Tetragonal CsTlNb2O7 from first principles

This crystal was modelled from CsLaNb2O7 (P4/mmm) by replacing La by Bi, then replacing Bi by Tl.

Quantum ESPRESSO relaxed the cell in PBEsol, with PseudoDojo 0.4.1 norm-conserving PBEsol pseudopotentials, cutoffs of 80 Ry for the orbitals and 320 Ry for the density, and Gaussian smearing of 0.1 eV. A copy was also relaxed with the machine-learned potential MACE-MPA-0.

Computing times, on virtual CPUs of a shared server
Method | k-points | One run
PBEsol (Quantum ESPRESSO) | 8×8×3 | 2.2 min on 8 CPUs
MACE-MPA-0 | n/a | under 1 s on 1 CPU
One run is the wall time to compute the 11-atom cell from scratch, at fixed geometry with those k-points, plus any analysis of its bands, orbitals and charges, which differs between methods.

A machine-learned potential finds that this structure, once disturbed, distorts and gains at least 114 meV per atom. The density of states is a broadened average over interpolated bands, and can be 20% or more from the value at the Fermi level itself. The orbitals' densities at the program's own Fermi level add up to more than the PBEsol density of states. Two such values in three are over 10% too low, and some by half.

The crystal is tetragonal, P4/mmm (No. 123), with a = 3.844 Å, c = 11.456 Å. Its sites are O 2h (1/2, 1/2, 0.3601), 4i (0, 1/2, 0.1680), 1c (1/2, 1/2, 0); Nb 2h (1/2, 1/2, 0.2050); Cs 1b (0, 0, 1/2); Tl 1a (0, 0, 0).

Property | PBEsol | MACE-MPA-0
Formation energy (eV/atom) | −2.039 | −2.127
Volume per atom (Å³) | 15.39 | 16.81
Bulk modulus (GPa) | n/a | 52
Density of states within 0.4 eV of E_F (states/eV per atom) | 0.29 | n/a

It has no band gap in PBEsol, and the states at the Fermi level are mainly O p.

At 0 K, MACE-MPA-0 finds it unstable, with imaginary vibration at the zone centre (down to 131i cm⁻¹).